Relaxed structures: TiPdIn

In TiPdIn, a fraction x of the Pd atoms was replaced by Pt. Every composition used one cell of 9 atoms with 3 of these sites, and the atoms and the lattice relaxed.

TiPdIn (P-62m), relaxed in r2SCAN (our DFT code):
{"group": "P-62m", "cell": {"a": 7.701, "c": 3.037}, "sites": [["In", "3g", 0, 0.7077, 0.5], ["Pd", "1a", 0, 0, 0], ["Pd", "2d", "1/3", "2/3", 0.5], ["Ti", "3f", 0, 0.377, 0]]}

TiPdIn (P-62m), relaxed in PBEsol (our DFT code):
{"group": "P-62m", "cell": {"a": 7.655, "c": 3.002}, "sites": [["In", "3g", 0, 0.7067, 0.5], ["Pd", "1a", 0, 0, 0], ["Pd", "2d", "1/3", "2/3", 0.5], ["Ti", "3f", 0, 0.3765, 0]]}

TiPdIn (P-62m), relaxed in BEEF-vdW (VASP):
{"group": "P-62m", "cell": {"a": 7.823, "c": 3.052}, "sites": [["In", "3g", 0, 0.7056, 0.5], ["Pd", "1a", 0, 0, 0], ["Pd", "2d", "1/3", "2/3", 0.5], ["Ti", "3f", 0, 0.3751, 0]]}

TiPdIn (P-62m), relaxed in HSE06 (our DFT code):
{"group": "P-62m", "cell": {"a": 7.715, "c": 3.009}, "sites": [["In", "3g", 0, 0.7061, 0.5], ["Pd", "1a", 0, 0, 0], ["Pd", "2d", "1/3", "2/3", 0.5], ["Ti", "3f", 0, 0.3755, 0]]}

TiPdIn (P-62m), relaxed in LDA (SIESTA):
{"group": "P-62m", "cell": {"a": 7.61, "c": 2.96}, "sites": [["In", "3g", 0, 0.7058, 0.5], ["Pd", "1a", 0, 0, 0], ["Pd", "2d", "1/3", "2/3", 0.5], ["Ti", "3f", 0, 0.376, 0]]}

Ti3Pd2PtIn3 (P-62m), spin-polarized, relaxed in PBEsol (our DFT code):
{"group": "P-62m", "cell": {"a": 7.556, "c": 3.125}, "sites": [["In", "3g", 0, 0.7075, 0.5], ["Pd", "2d", "1/3", "2/3", 0.5], ["Pt", "1a", 0, 0, 0], ["Ti", "3f", 0, 0.376, 0]]}

Ti3Pd2PtIn3 (P-62m), spin-polarized, relaxed in BEEF-vdW (VASP):
{"group": "P-62m", "cell": {"a": 7.719, "c": 3.179}, "sites": [["In", "3g", 0, 0.707, 0.5], ["Pd", "2d", "1/3", "2/3", 0.5], ["Pt", "1a", 0, 0, 0], ["Ti", "3f", 0, 0.3747, 0]]}

Ti3Pd2PtIn3 (P-62m), spin-polarized, relaxed in HSE06 (our DFT code):
{"group": "P-62m", "cell": {"a": 7.659, "c": 3.108}, "sites": [["In", "3g", 0, 0.7059, 0.5], ["Pd", "2d", "1/3", "2/3", 0.5], ["Pt", "1a", 0, 0, 0], ["Ti", "3f", 0, 0.3731, 0]]}

Ti3Pd2PtIn3 (P-62m), spin-polarized, relaxed in LDA (SIESTA) (doubtful):
{"group": "P-62m", "cell": {"a": 7.606, "c": 2.982}, "sites": [["In", "3g", 0, 0.7004, 0.5], ["Pd", "2d", "1/3", "2/3", 0.5], ["Pt", "1a", 0, 0, 0], ["Ti", "3f", 0, 0.3699, 0]]}

Ti3PdPt2In3 (P-6), spin-polarized, unstable to distortion according to a learned potential, relaxed in PBEsol (our DFT code):
{"group": "P-6", "cell": {"a": 7.518, "c": 3.171}, "sites": [["In", "3k", 0.2918, 0.2847, 0.5], ["Pd", "1f", "2/3", "1/3", 0.5], ["Pt", "1a", 0, 0, 0], ["Pt", "1d", "1/3", "2/3", 0.5], ["Ti", "3j", 0.0082, 0.3848, 0]]}

Ti3PdPt2In3 (P-6), spin-polarized, unstable to distortion according to a learned potential, relaxed in BEEF-vdW (VASP):
{"group": "P-6", "cell": {"a": 7.689, "c": 3.205}, "sites": [["In", "3k", 0.2935, 0.2857, 0.5], ["Pd", "1f", "2/3", "1/3", 0.5], ["Pt", "1a", 0, 0, 0], ["Pt", "1d", "1/3", "2/3", 0.5], ["Ti", "3j", 0.0101, 0.384, 0]]}

TiPtIn (P-62m), spin-polarized, unstable to distortion according to a learned potential, relaxed in PBEsol (our DFT code):
{"group": "P-62m", "cell": {"a": 7.503, "c": 3.185}, "sites": [["In", "3g", 0, 0.7142, 0.5], ["Pt", "1a", 0, 0, 0], ["Pt", "2d", "1/3", "2/3", 0.5], ["Ti", "3f", 0, 0.3838, 0]]}

TiPtIn (P-62m), spin-polarized, unstable to distortion according to a learned potential, relaxed in BEEF-vdW (VASP):
{"group": "P-62m", "cell": {"a": 7.65, "c": 3.232}, "sites": [["In", "3g", 0, 0.7135, 0.5], ["Pt", "1a", 0, 0, 0], ["Pt", "2d", "1/3", "2/3", 0.5], ["Ti", "3f", 0, 0.3831, 0]]}
